Y2Fe4Si3Ge (Amm2)

Y2Fe4Si3Ge was built from YFe2Ge2 (I4/mmm) by replacing 75% of the Ge by Si in an ordered pattern.

How was it computed?
The DFT code relaxed the cell in PBEsol, with the DFT code's soft PAW datasets, plane waves to 420 eV, Gaussian smearing of 0.1 eV. A copy was also relaxed with the machine-learned potential PET-OMat-S and r2SCAN.

Computing times, on virtual CPUs of a shared AMD EPYC server
Method | k-points | One run
PBEsol | 6×6×6 | 55 s on 1 CPU
r2SCAN | 6×6×6 | 71 s on 1 CPU
PET-OMat-S | n/a | under 1 s on 1 CPU
One run is the wall time to compute the 10-atom cell from scratch, at fixed geometry with those k-points, plus any analysis of its bands, orbitals and charges, which differs between methods.

The properties listed below are for a state with no moment on Fe. The density of states is a broadened average over interpolated bands, and can be 20% or more from the value at the Fermi level itself.

Where are the atoms?
The crystal is orthorhombic (Amm2). Its primitive cell in extended XYZ format, in Å:
10
Lattice="-3.929 3.929 0 -3.9278 -3.9278 0 1.9639 1.9639 4.7654" pbc="T T T"
Fe -3.913 1.95 2.403
Fe -0.016 1.979 2.403
Fe -1.95 3.913 2.403
Fe -1.979 0.016 2.403
Si 0 0 3.433
Si -3.928 0.001 3.516
Si -1.964 1.964 1.293
Ge -1.964 -1.964 1.217
Y 0 0 0.004
Y -1.964 1.964 4.753

What is known of its stability?
At 0 K, PBEsol finds no imaginary vibration at the zone centre.

What does the calculation predict?
Property | Method and value
Formation energy (eV/atom) | PBEsol gives −0.706, PET-OMat-S gives −0.628, r2SCAN gives −0.446
Volume per atom (Å³) | PBEsol gives 14.71, PET-OMat-S gives 15.18, r2SCAN gives 14.99
Bulk modulus (GPa) | PBEsol gives 151, PET-OMat-S gives 133, r2SCAN gives 146
Density of states within 0.4 eV of E_F (states/eV per atom) | PBEsol gives 0.95, r2SCAN gives 0.83
Shear modulus (GPa) | PBEsol gives 83, PET-OMat-S gives 73, r2SCAN gives 88

It has no band gap in PBEsol, and the states at the Fermi level are mainly Fe d.